Relaxed structures: WTi3O8

Shear strain was applied to WTi3O8 between [010] and [001]. The strain is the decrease of the right angle between them, in hundredths of a radian. Indices refer to the conventional cell of the ordered crystal (P2/m). On the tetragonal axes of the simpler crystal in which Ti and W aren't told apart, [001] is of the type <100> and [010] is of the type <001>. Only the atoms relaxed in the strained cells.

WTi3O8 (P2/m), +0.75% shear strain between [010] and [001], relaxed in PBEsol (VASP):
{"group": "P-1", "cell": {"a": 2.907, "b": 4.678, "c": 9.343, "alpha": 89.11, "beta": 89.57, "gamma": 89.99}, "sites": [["O", "2i", 0.0014, 0.8114, 0.4015], ["O", "2i", 0.002, 0.7861, 0.8965], ["O", "2i", 0.4984, 0.3111, 0.3502], ["O", "2i", 0.4994, 0.292, 0.85], ["Ti", "1f", 0.5, 0, 0.5], ["Ti", "2i", 0.0007, 0.5054, 0.259], ["W", "1d", 0.5, 0, 0]]}

WTi3O8 (P2/m), +1.5% shear strain between [010] and [001], relaxed in PBEsol (VASP):
{"group": "P-1", "cell": {"a": 2.907, "b": 4.678, "c": 9.343, "alpha": 89.1, "beta": 89.14, "gamma": 89.99}, "sites": [["O", "2i", 0.0028, 0.8114, 0.4014], ["O", "2i", 0.0042, 0.7861, 0.8965], ["O", "2i", 0.4968, 0.3111, 0.3502], ["O", "2i", 0.4988, 0.292, 0.8501], ["Ti", "1f", 0.5, 0, 0.5], ["Ti", "2i", 0.0012, 0.5053, 0.259], ["W", "1d", 0.5, 0, 0]]}

WTi3O8 (P2/m), +2.25% shear strain between [010] and [001], relaxed in PBEsol (VASP):
{"group": "P-1", "cell": {"a": 2.907, "b": 4.678, "c": 9.343, "alpha": 89.1, "beta": 88.71, "gamma": 89.98}, "sites": [["O", "2i", 0.0041, 0.8114, 0.4014], ["O", "2i", 0.0062, 0.7861, 0.8965], ["O", "2i", 0.4952, 0.3111, 0.3502], ["O", "2i", 0.4982, 0.292, 0.8501], ["Ti", "1f", 0.5, 0, 0.5], ["Ti", "2i", 0.002, 0.5053, 0.259], ["W", "1d", 0.5, 0, 0]]}
